Relaxed structures: Sr2Ag2In

The outermost plane of Sr on both faces of a (101) film of Sr2Ag2In was replaced by Na, Ca or Ba. The film has 25 atoms in its cell. They relaxed, at the in-plane lattice that an earlier step gave it.

A (101) film of Sr2Ag2In, about 9 Å thick (on the ordered crystal's own axes), relaxed in PBEsol:
25
Lattice="8.0452 0 0 0 9.1099 0 0 0 21.8852" pbc="T T F"
Sr 5.469 5.462 6.508
Ag 1.548 2.601 7.09
Sr 2.537 8.518 7.761
In 4.206 2.566 7.862
Ag 7.104 3.334 7.881
Ag 2.752 5.129 8.217
Sr 6.63 0.234 8.341
In 0 6.053 8.766
Ag 4.866 6.844 9.156
Sr 1.42 2.91 10.101
Ag 1.067 8.933 10.461
Sr 5.544 3.933 10.572
In 4.023 0.583 10.943
Sr 2.501 6.343 11.314
Ag 6.978 1.343 11.424
Sr 6.625 7.366 11.784
Ag 3.179 3.432 12.729
In 0 4.223 13.119
Sr 1.415 0.933 13.544
Ag 5.293 5.148 13.669
Ag 0.941 6.942 14.004
In 3.839 7.71 14.024
Sr 5.508 1.758 14.124
Ag 6.497 7.675 14.795
Sr 2.576 4.814 15.377

A (101) film of Sr2Ag2In, about 9 Å thick (on the ordered crystal's own axes), relaxed in r2SCAN:
25
Lattice="8.0452 0 0 0 9.1099 0 0 0 21.8852" pbc="T T F"
Sr 5.497 5.478 6.369
Ag 1.531 2.559 7
Sr 2.533 8.517 7.688
In 4.206 2.591 7.751
Ag 7.113 3.356 7.819
Ag 2.743 5.137 8.139
Sr 6.605 0.24 8.288
In 8.027 6.087 8.734
Ag 4.898 6.797 9.095
Sr 1.438 2.924 10.074
Ag 1.063 8.943 10.432
Sr 5.541 3.899 10.565
In 4.023 0.583 10.943
Sr 2.504 6.378 11.32
Ag 6.982 1.333 11.454
Sr 6.608 7.352 11.812
Ag 3.147 3.479 12.79
In 0.018 4.19 13.151
Sr 1.44 0.926 13.598
Ag 5.302 5.14 13.746
Ag 0.933 6.921 14.066
In 3.839 7.686 14.134
Sr 5.512 1.759 14.197
Ag 6.515 7.718 14.885
Sr 2.548 4.799 15.516

A (101) film of Sr2Ag2In, about 9 Å thick (on the ordered crystal's own axes), with Na for the outermost Sr, relaxed in PBEsol:
25
Lattice="8.0452 0 0 0 9.1099 0 0 0 21.8733" pbc="T T F"
Na 5.423 5.4 6.324
Ag 1.444 2.485 7.189
In 4.17 2.587 7.833
Sr 2.669 8.464 7.795
Ag 7.007 3.457 7.892
Ag 2.767 5.079 8.23
Sr 6.687 0.281 8.306
In 8.04 6.048 8.714
Ag 5.115 6.601 8.94
Sr 1.388 2.937 10.164
Ag 1.095 8.976 10.44
Sr 5.456 3.861 10.635
In 4.023 0.583 10.937
Sr 2.589 6.415 11.238
Ag 6.951 1.3 11.434
Sr 6.658 7.34 11.709
Ag 2.93 3.675 12.933
In 0.005 4.228 13.159
Sr 1.358 0.885 13.568
Ag 5.278 5.197 13.643
Ag 1.039 6.819 13.982
In 3.875 7.689 14.041
Sr 5.377 1.813 14.078
Ag 6.601 7.791 14.684
Na 2.622 4.876 15.549

A (101) film of Sr2Ag2In, about 9 Å thick (on the ordered crystal's own axes), with Na for the outermost Sr, relaxed in r2SCAN:
25
Lattice="8.0452 0 0 0 9.1099 0 0 0 21.8733" pbc="T T F"
Na 5.452 5.358 6.179
Ag 1.402 2.443 7.151
Sr 2.678 8.438 7.722
In 4.154 2.554 7.78
Ag 6.984 3.494 7.868
Sr 6.683 0.26 8.239
Ag 2.776 5.051 8.157
In 0.03 6.078 8.616
Ag 5.178 6.502 8.835
Sr 1.37 2.967 10.174
Ag 1.109 9.005 10.418
Sr 5.437 3.825 10.665
In 4.023 0.583 10.937
Sr 2.608 6.451 11.209
Ag 6.937 1.271 11.456
Sr 6.675 7.31 11.7
Ag 2.867 3.774 13.039
In 8.015 4.198 13.257
Sr 1.362 0.906 13.634
Ag 5.269 5.226 13.716
Ag 1.062 6.782 14.006
In 3.891 7.722 14.093
Sr 5.367 1.838 14.151
Ag 6.643 7.833 14.722
Na 2.593 4.918 15.695

A (101) film of Sr2Ag2In, about 9 Å thick (on the ordered crystal's own axes), with Ca for the outermost Sr, relaxed in PBEsol:
25
Lattice="8.0452 0 0 0 9.1099 0 0 0 21.8733" pbc="T T F"
Ca 5.461 5.518 6.796
Ag 1.541 2.567 7.076
Sr 2.527 8.528 7.728
In 4.207 2.61 7.808
Ag 7.102 3.356 7.816
Ag 2.775 5.15 8.241
Sr 6.626 0.249 8.33
In 0.027 6.058 8.763
Ag 4.8 6.951 9.238
Sr 1.411 2.906 10.072
Ag 1.066 8.924 10.446
Sr 5.566 3.956 10.519
In 4.023 0.583 10.937
Ag 6.979 1.352 11.427
Sr 2.479 6.321 11.354
Sr 6.634 7.37 11.802
Ag 3.245 3.326 12.636
In 8.018 4.218 13.11
Sr 1.419 0.918 13.543
Ag 5.27 5.126 13.632
Sr 5.518 1.748 14.145
Ag 0.944 6.92 14.057
In 3.838 7.666 14.066
Ag 6.504 7.709 14.797
Ca 2.584 4.759 15.078

A (101) film of Sr2Ag2In, about 9 Å thick (on the ordered crystal's own axes), with Ca for the outermost Sr, relaxed in r2SCAN:
25
Lattice="8.0452 0 0 0 9.1099 0 0 0 21.8733" pbc="T T F"
Ca 5.486 5.552 6.685
Ag 1.527 2.522 6.974
In 4.211 2.638 7.678
Ag 7.115 3.375 7.74
Sr 2.521 8.525 7.652
Ag 2.772 5.164 8.174
Sr 6.6 0.257 8.275
In 0.008 6.098 8.744
Ag 4.823 6.923 9.196
Sr 1.432 2.917 10.031
Ag 1.06 8.927 10.418
Sr 5.563 3.925 10.496
In 4.023 0.583 10.937
Sr 2.482 6.351 11.378
Ag 6.985 1.349 11.455
Sr 6.613 7.359 11.843
Ag 3.222 3.354 12.677
In 8.037 4.179 13.13
Sr 1.445 0.909 13.598
Ag 5.273 5.113 13.699
Ag 0.931 6.902 14.133
Sr 5.524 1.751 14.221
In 3.835 7.639 14.195
Ag 6.519 7.755 14.899
Ca 2.56 4.724 15.189

A (101) film of Sr2Ag2In, about 9 Å thick (on the ordered crystal's own axes), with Ba for the outermost Sr, relaxed in PBEsol:
25
Lattice="8.0452 0 0 0 9.1099 0 0 0 21.8733" pbc="T T F"
Ba 5.47 5.346 6.31
Ag 1.548 2.617 7.095
Sr 2.532 8.504 7.772
In 4.192 2.503 7.912
Ag 7.108 3.315 7.929
Ag 2.732 5.111 8.196
Sr 6.637 0.218 8.335
In 8.03 6.058 8.722
Ag 4.907 6.777 9.085
Sr 1.418 2.917 10.121
Ag 1.07 8.94 10.466
Sr 5.523 3.919 10.604
In 4.023 0.583 10.937
Sr 2.523 6.357 11.269
Ag 6.975 1.336 11.407
Sr 6.627 7.359 11.752
Ag 3.139 3.499 12.789
In 0.016 4.218 13.152
Sr 1.408 0.948 13.539
Ag 5.314 5.165 13.678
Ag 0.937 6.961 13.944
In 3.853 7.773 13.961
Sr 5.513 1.772 14.101
Ag 6.497 7.659 14.778
Ba 2.576 4.93 15.563

A (101) film of Sr2Ag2In, about 9 Å thick (on the ordered crystal's own axes), with Ba for the outermost Sr, relaxed in r2SCAN:
25
Lattice="8.0452 0 0 0 9.1099 0 0 0 21.8733" pbc="T T F"
Ba 5.509 5.313 6.145
Ag 1.525 2.564 7.025
Sr 2.531 8.489 7.703
In 4.188 2.506 7.833
Ag 7.111 3.326 7.894
Ag 2.724 5.102 8.115
Sr 6.62 0.209 8.276
In 8.025 6.076 8.671
Ag 4.945 6.707 9.001
Sr 1.428 2.935 10.111
Ag 1.074 8.959 10.442
Sr 5.514 3.885 10.615
In 4.023 0.583 10.937
Sr 2.531 6.391 11.259
Ag 6.971 1.317 11.432
Sr 6.617 7.341 11.763
Ag 3.1 3.569 12.873
In 0.021 4.201 13.203
Sr 1.425 0.958 13.597
Ag 5.321 5.174 13.759
Ag 0.934 6.95 13.98
In 3.857 7.77 14.04
Sr 5.514 1.787 14.17
Ag 6.52 7.712 14.848
Ba 2.536 4.963 15.729
